Relaxed structures: Al8As7Sb

In Al8As7Sb, one Al atom in 16 (site 2 of 4) was replaced by Sn, Hg or Pb. All runs used one cell of 32 atoms, in which the atoms and the lattice relaxed.

Sn substituting for Al (site 2 of 4) in Al8As7Sb (C2), 1 in 16, relaxed in r2SCAN:
32
Lattice="6.4385 2.8705 0.0154 -6.4628 8.6657 0.0229 1.3044 -2.8524 10.324" pbc="T T T"
Sb -0.036 7.943 0.039
Sb 0.065 2.074 0.142
Al 4.38 3.47 0.689
Al -2.06 6.448 0.774
As 2.599 5.04 1.35
As -3.894 7.963 1.384
Al 0.679 3.704 2.113
Al 0.631 9.452 2.094
As 5.109 2.156 2.631
As -1.306 5.058 2.659
Al 3.198 0.741 3.272
Al 3.227 6.485 3.265
As 1.298 7.907 3.904
As 1.296 2.188 3.958
Al -0.674 0.77 4.474
Al -0.656 6.519 4.541
As 3.871 5.071 5.19
As -2.592 7.935 5.166
Al 1.939 3.671 5.826
Al -4.488 6.484 5.767
As 6.421 2.054 6.257
As -0.012 5.077 6.444
Al 4.526 0.682 7.048
Al -1.956 3.668 7.076
As 2.756 2.274 7.689
As -3.861 5.093 7.698
Sn 0.608 0.807 8.28
Al 0.619 6.582 8.296
As -1.3 7.955 9.008
As -1.423 2.333 9.09
Al 3.297 3.557 9.716
Al -3.095 6.396 9.652

Sn substituting for Al (site 2 of 4) in Al8As7Sb (C2), 1 in 16, relaxed in PBEsol:
32
Lattice="6.4312 2.8682 0.008 -6.4522 8.6517 -0.0012 1.3027 -2.8762 10.3128" pbc="T T T"
Sb -0.028 7.935 0.009
Sb 0.06 2.045 0.147
Al 4.364 3.454 0.692
Al -2.044 6.427 0.743
As 2.591 5.034 1.333
As -3.876 7.942 1.353
Al 0.678 3.697 2.104
Al 0.642 9.435 2.067
As 5.115 2.146 2.631
As -1.307 5.044 2.634
Al 3.218 6.48 3.244
Al 3.208 0.729 3.263
As 1.301 2.167 3.93
As 1.291 7.898 3.884
Al -0.671 0.771 4.472
Al -0.654 6.503 4.512
As -2.584 7.916 5.136
As 3.857 5.054 5.156
Al 1.925 3.658 5.787
Al -4.478 6.474 5.756
As 6.41 2.07 6.276
As -0.017 5.055 6.409
Al 4.515 0.67 7.045
Al -1.95 3.642 7.039
As 2.722 2.249 7.65
As -3.855 5.06 7.67
Sn 0.628 0.77 8.297
Al 0.619 6.552 8.26
As -1.407 2.276 9.036
As -1.3 7.922 8.971
Al -3.077 6.348 9.616
Al 3.294 3.514 9.683

Hg substituting for Al (site 2 of 4) in Al8As7Sb (C2), 1 in 16, relaxed in r2SCAN:
32
Lattice="6.4314 2.9005 -0.0014 -6.4037 8.6396 0.0472 1.2574 -2.841 10.2944" pbc="T T T"
Sb 0.013 7.936 0.04
Sb 0.011 2.102 0.101
Al 4.39 3.493 0.675
Al -2.031 6.439 0.754
As 2.593 5.043 1.345
As -3.854 7.976 1.393
Al 0.666 3.686 2.079
Al 0.673 9.457 2.081
As 5.111 2.185 2.635
As -1.302 5.06 2.654
Al 3.241 6.497 3.249
Al 3.198 0.764 3.263
As 1.312 7.909 3.898
As 1.295 2.198 3.958
Al -0.658 0.754 4.508
Al -0.651 6.52 4.531
As 3.881 5.099 5.175
As -2.579 7.923 5.179
Al 1.962 3.682 5.825
Al -4.485 6.477 5.774
As 6.402 2.097 6.296
As -0.004 5.079 6.433
Al 4.484 0.744 7.011
Al -1.93 3.642 7.093
As 2.713 2.279 7.677
As -3.849 5.074 7.698
Hg 0.606 0.835 8.208
Al 0.622 6.593 8.28
As -1.303 7.96 8.999
As -1.392 2.302 9.088
Al 3.309 3.57 9.645
Al -3.125 6.422 9.627

Hg substituting for Al (site 2 of 4) in Al8As7Sb (C2), 1 in 16, relaxed in PBEsol:
32
Lattice="6.4223 2.8943 -0.0051 -6.393 8.6176 0.0392 1.2539 -2.8444 10.292" pbc="T T T"
Sb 0.013 7.916 0.029
Sb 0.006 2.107 0.088
Al 4.39 3.481 0.671
Al -2.027 6.42 0.746
As 2.591 5.027 1.337
As -3.848 7.955 1.384
Al 0.67 3.667 2.077
Al 0.673 9.432 2.071
As 5.1 2.176 2.629
As -1.296 5.043 2.645
Al 3.24 6.477 3.238
Al 3.192 0.76 3.263
As 1.312 7.884 3.885
As 1.292 2.189 3.959
Al -0.656 0.747 4.504
Al -0.648 6.501 4.522
As 3.874 5.083 5.165
As -2.575 7.899 5.169
Al 1.961 3.67 5.822
Al -4.479 6.457 5.766
As 6.393 2.098 6.296
As -0.007 5.06 6.424
Al 4.478 0.741 7.007
Al -1.927 3.624 7.087
As 2.693 2.261 7.671
As -3.846 5.055 7.689
Hg 0.607 0.823 8.211
Al 0.62 6.571 8.269
As -1.305 7.934 8.984
As -1.383 2.278 9.073
Al 3.304 3.549 9.638
Al -3.122 6.397 9.621

Pb substituting for Al (site 2 of 4) in Al8As7Sb (C2), 1 in 16, spin-polarized, relaxed in r2SCAN:
32
Lattice="6.4749 2.8974 0.001 -6.4677 8.6761 0.0507 1.2737 -2.8463 10.3152" pbc="T T T"
Sb 0.035 2.085 0.127
Sb -0.029 7.959 0.062
Al 4.415 3.49 0.667
Al -2.072 6.504 0.821
As 2.614 5.038 1.355
As -3.914 8.001 1.434
Al 0.676 3.697 2.107
Al 0.649 9.482 2.102
As 5.123 2.173 2.613
As -1.307 5.066 2.665
Al 3.211 0.765 3.285
Al 3.267 6.506 3.253
As 1.319 7.905 3.895
As 1.299 2.203 3.985
Al -0.683 0.757 4.471
Al -0.651 6.526 4.548
As 3.912 5.117 5.187
As -2.601 7.931 5.181
Al 1.986 3.709 5.835
Al -4.497 6.471 5.761
As 6.432 1.99 6.156
As -0.005 5.084 6.461
Al 4.547 0.69 7.018
Al -1.985 3.696 7.108
As 2.888 2.361 7.672
As -3.9 5.114 7.72
Pb 0.581 0.902 8.192
Al 0.62 6.61 8.308
As -1.32 7.968 9.02
As -1.536 2.424 9.168
Al 3.302 3.607 9.728
Al -3.15 6.436 9.677

Pb substituting for Al (site 2 of 4) in Al8As7Sb (C2), 1 in 16, spin-polarized, relaxed in PBEsol:
32
Lattice="6.4629 2.8916 0.0032 -6.4594 8.6671 0.0466 1.2767 -2.8447 10.3076" pbc="T T T"
Sb -0.029 7.954 0.058
Sb 0.05 2.065 0.15
Al 4.403 3.478 0.666
Al -2.065 6.49 0.814
As 2.613 5.033 1.354
As -3.907 7.991 1.422
Al 0.681 3.696 2.113
Al 0.644 9.475 2.099
As 5.112 2.169 2.615
As -1.301 5.059 2.661
Al 3.26 6.5 3.249
Al 3.202 0.763 3.281
As 1.315 7.901 3.888
As 1.295 2.199 3.985
Al -0.687 0.765 4.465
Al -0.65 6.522 4.54
As 3.896 5.107 5.183
As -2.595 7.924 5.17
Al 1.972 3.704 5.832
Al -4.491 6.469 5.753
As 6.422 2.007 6.166
As -0.011 5.079 6.451
Al 4.539 0.687 7.011
Al -1.981 3.69 7.092
As 2.869 2.35 7.667
As -3.893 5.106 7.706
Pb 0.593 0.879 8.215
Al 0.619 6.6 8.296
As -1.314 7.96 9.005
As -1.517 2.409 9.145
Al 3.297 3.597 9.722
Al -3.132 6.418 9.659
